Crystal record: AgAuCl2 (P3m1)

AgAuCl2 was modelled from AgAuI2 (P3m1; itself made from AgI by substitution) by replacing I by Cl.

We optimised the atoms and lattice with plane-wave PBE+D3(BJ) in VASP, keeping the symmetry.

Computing times, on virtual CPUs of a shared server
Method | k-points | One run
PBE+D3(BJ) (VASP) | 12×12×3 | 3.1 min on 1 CPU
One run is the wall time to compute the 8-atom cell from scratch, at fixed geometry with those k-points, plus any analysis of its bands, orbitals and charges, which differs between methods.

A machine-learned potential finds that this structure, once disturbed, distorts and gains at least 143 meV per atom. The density of states is a broadened average over interpolated bands, and can be 20% or more from the value at the Fermi level itself. The orbitals' densities at the program's own Fermi level add up to more than the PBE+D3(BJ) density of states. Two such values in three are over 10% too low, and some by half.

The crystal is trigonal (P3m1). Its primitive cell in extended XYZ format, in Å:
8
Lattice="4.0314 0 0 -2.0157 3.4913 0 0 0 13.285" pbc="T T T"
Ag 0 2.328 12.513
Ag 0 0 10.742
Cl 0 0 0.277
Cl 2.016 1.164 2.868
Cl 0 2.328 9.692
Cl 0 0 7.088
Au 0 0 4.198
Au 2.016 1.164 5.762

Property | PBE+D3(BJ)
Formation energy (eV/atom) | −0.120
Volume per atom (Å³) | 23.37
Density of states at E_F (states/eV per atom) | 0.19

It has no band gap in PBE+D3(BJ), and the states at the Fermi level are mainly Au d and Cl p.